Relaxed structures: Al8N7P

One point defect at a time was put into Al8N7P: N vacancy (site 1 of 7); N vacancy (site 6 of 7); Al vacancy (site 2 of 8). The perfect cell has 32 atoms. Its lattice was held, and the atoms relaxed.

A neutral N vacancy (site 1 of 7) in Al8N7P (Cm), 32-atom cell, relaxed in r2SCAN:
31
Lattice="0 -6.3939 0 -1.4499 -3.197 5.3551 -9.2252 1.5985 -5.3572" pbc="T T T"
Al -9.451 -3.196 -4.46
Al -9.42 -0.001 -4.476
N -7.613 -3.198 -3.984
N -7.559 0.001 -4.023
Al -7.219 -4.798 -2.992
Al -7.224 -1.596 -2.991
N -5.376 -4.795 -2.486
N -5.379 -1.597 -2.489
Al -10.084 -4.795 -1.766
Al -10.084 -1.599 -1.749
N -8.245 -4.811 -1.314
N -8.243 -1.584 -1.305
Al -5.653 -4.758 -0.565
Al -5.659 -1.633 -0.567
Al -7.912 -3.2 -0.266
Al -8.037 -6.392 -0.231
P -3.479 -4.762 0.081
P -3.486 -1.635 0.066
N -6.244 -6.392 0.266
Al -2.826 -6.403 1.364
Al -2.793 -3.19 1.423
N -0.958 -6.402 1.681
N -0.934 -3.189 1.701
Al -5.934 -6.393 2.193
Al -5.879 -3.196 2.326
N -4.01 -6.396 2.784
N -3.967 -3.195 2.855
Al -3.539 -7.972 3.716
Al -3.537 -4.816 3.709
N -1.692 -7.985 4.302
N -1.691 -4.803 4.29

A neutral N vacancy (site 1 of 7) in Al8N7P (Cm), 32-atom cell, relaxed in PBEsol:
31
Lattice="0 -6.404 0 -1.4517 -3.202 5.3644 -9.2272 1.601 -5.3639" pbc="T T T"
Al -9.46 -3.202 -4.468
Al -9.427 -0.001 -4.482
N -7.618 -3.203 -3.99
N -7.564 0.001 -4.027
Al -7.22 -4.804 -2.999
Al -7.227 -1.6 -2.999
N -5.373 -4.802 -2.494
N -5.377 -1.6 -2.498
Al -10.083 -4.803 -1.766
Al -10.083 -1.602 -1.748
N -8.238 -4.816 -1.313
N -8.236 -1.588 -1.304
Al -5.664 -4.761 -0.569
Al -5.674 -1.64 -0.572
Al -7.914 -3.205 -0.255
Al -8.04 -6.401 -0.227
P -3.488 -4.769 0.085
P -3.498 -1.639 0.066
N -6.242 -6.401 0.269
Al -2.826 -6.415 1.37
Al -2.792 -3.193 1.432
N -0.954 -6.413 1.685
N -0.928 -3.194 1.707
Al -5.93 -6.403 2.196
Al -5.88 -3.201 2.322
N -4.016 -6.407 2.794
N -3.975 -3.2 2.866
Al -3.541 -7.984 3.726
Al -3.539 -4.824 3.718
N -1.69 -7.998 4.31
N -1.689 -4.81 4.298

A neutral N vacancy (site 6 of 7) in Al8N7P (Cm), 32-atom cell, spin-polarized, relaxed in r2SCAN:
31
Lattice="0 -6.3939 0 -1.4499 -3.197 5.3551 -9.2252 1.5985 -5.3572" pbc="T T T"
Al -9.435 -3.197 -4.47
Al -9.421 -0.001 -4.458
N -7.612 -3.206 -3.97
N -7.59 0.01 -3.951
Al -7.278 -4.778 -2.948
Al -7.308 -1.614 -2.95
N -5.446 -4.767 -2.443
N -5.461 -1.623 -2.447
Al -10.059 -4.802 -1.756
Al -10.103 -1.596 -1.765
N -8.245 -4.801 -1.268
N -8.27 -1.593 -1.265
Al -5.587 -4.791 -0.521
Al -5.582 -1.601 -0.524
Al -8.029 -6.399 -0.207
Al -8.061 -3.192 -0.229
P -3.374 -4.748 0.017
P -3.367 -1.647 0.011
N -6.221 -6.395 0.296
N -6.262 -3.194 0.273
Al -2.793 -6.395 1.325
Al -2.735 -3.2 1.527
N -0.938 -6.395 1.694
N -0.849 -3.196 1.684
Al -5.957 -6.39 2.226
Al -6.182 -3.196 2.187
N -4.005 -6.392 2.725
Al -3.453 -7.99 3.605
Al -3.431 -4.799 3.608
N -1.653 -7.974 4.308
N -1.631 -4.818 4.32

A neutral N vacancy (site 6 of 7) in Al8N7P (Cm), 32-atom cell, spin-polarized, relaxed in PBEsol:
31
Lattice="0 -6.404 0 -1.4517 -3.202 5.3644 -9.2272 1.601 -5.3639" pbc="T T T"
Al -9.454 -3.199 -4.474
Al -9.436 -0.003 -4.461
N -7.62 -3.209 -3.972
N -7.592 0.009 -3.952
Al -7.283 -4.784 -2.952
Al -7.31 -1.616 -2.953
N -5.451 -1.622 -2.453
N -5.439 -4.775 -2.448
Al -10.061 -4.812 -1.754
Al -10.099 -1.599 -1.758
N -8.237 -4.809 -1.265
N -8.26 -1.595 -1.261
Al -5.589 -4.802 -0.522
Al -5.584 -1.599 -0.525
Al -8.035 -6.408 -0.2
Al -8.066 -3.198 -0.225
P -3.372 -4.753 0.008
P -3.363 -1.656 -0.007
N -6.221 -6.404 0.303
N -6.256 -3.199 0.278
Al -2.794 -6.409 1.322
Al -2.766 -3.203 1.547
N -0.936 -6.407 1.702
N -0.864 -3.2 1.698
Al -5.945 -6.399 2.232
Al -6.194 -3.199 2.185
N -4.013 -6.403 2.721
Al -3.456 -8.002 3.599
Al -3.426 -4.81 3.599
N -1.652 -7.989 4.319
N -1.624 -4.825 4.333

A neutral Al vacancy (site 2 of 8) in Al8N7P (Cm), 32-atom cell, spin-polarized, relaxed in r2SCAN:
31
Lattice="0 -6.3939 0 -1.4499 -3.197 5.3551 -9.2252 1.5985 -5.3572" pbc="T T T"
Al -9.409 -3.193 -4.454
Al -9.395 -0.003 -4.455
N -7.519 -3.19 -3.956
N -7.512 -0.008 -3.954
Al -7.201 -4.795 -2.949
Al -7.232 -1.6 -2.907
N -5.337 -4.796 -2.444
N -5.353 -1.599 -2.295
Al -10.031 -4.79 -1.759
Al -10.071 -1.605 -1.774
N -8.248 -1.601 -1.274
N -8.159 -4.795 -1.246
Al -5.443 -4.798 -0.544
P -5.207 -1.599 -0.379
Al -7.979 -6.428 -0.227
Al -7.973 -3.165 -0.226
P -3.279 -4.797 0.122
N -6.113 -6.51 0.242
N -6.109 -3.084 0.243
Al -2.741 -6.686 1.29
Al -2.752 -2.896 1.277
N -0.855 -6.39 1.706
N -0.875 -3.2 1.692
Al -5.854 -6.422 2.289
Al -5.852 -3.17 2.291
N -3.995 -6.371 2.785
N -3.991 -3.216 2.787
Al -3.464 -7.988 3.629
Al -3.539 -4.797 3.808
N -1.629 -7.986 4.299
N -1.637 -4.802 4.305

A neutral Al vacancy (site 2 of 8) in Al8N7P (Cm), 32-atom cell, spin-polarized, relaxed in PBEsol:
31
Lattice="0 -6.404 0 -1.4517 -3.202 5.3644 -9.2272 1.601 -5.3639" pbc="T T T"
Al -9.418 -3.198 -4.461
Al -9.392 -0.004 -4.457
N -7.523 -3.194 -3.961
N -7.511 -0.009 -3.958
Al -7.205 -4.802 -2.956
Al -7.229 -1.604 -2.908
N -5.339 -4.803 -2.451
N -5.347 -1.603 -2.289
Al -10.035 -4.797 -1.757
Al -10.078 -1.608 -1.774
N -8.25 -1.604 -1.275
N -8.155 -4.803 -1.245
Al -5.461 -4.806 -0.546
P -5.189 -1.603 -0.378
Al -7.979 -6.44 -0.224
Al -7.971 -3.168 -0.223
P -3.29 -4.804 0.124
N -6.108 -6.527 0.244
N -6.104 -3.083 0.244
Al -2.746 -6.695 1.288
Al -2.761 -2.9 1.275
N -0.856 -6.402 1.71
N -0.881 -3.204 1.694
Al -5.856 -6.432 2.289
Al -5.855 -3.175 2.291
N -3.993 -6.383 2.789
N -3.989 -3.217 2.791
Al -3.468 -7.999 3.646
Al -3.551 -4.804 3.819
N -1.631 -7.998 4.308
N -1.645 -4.81 4.318
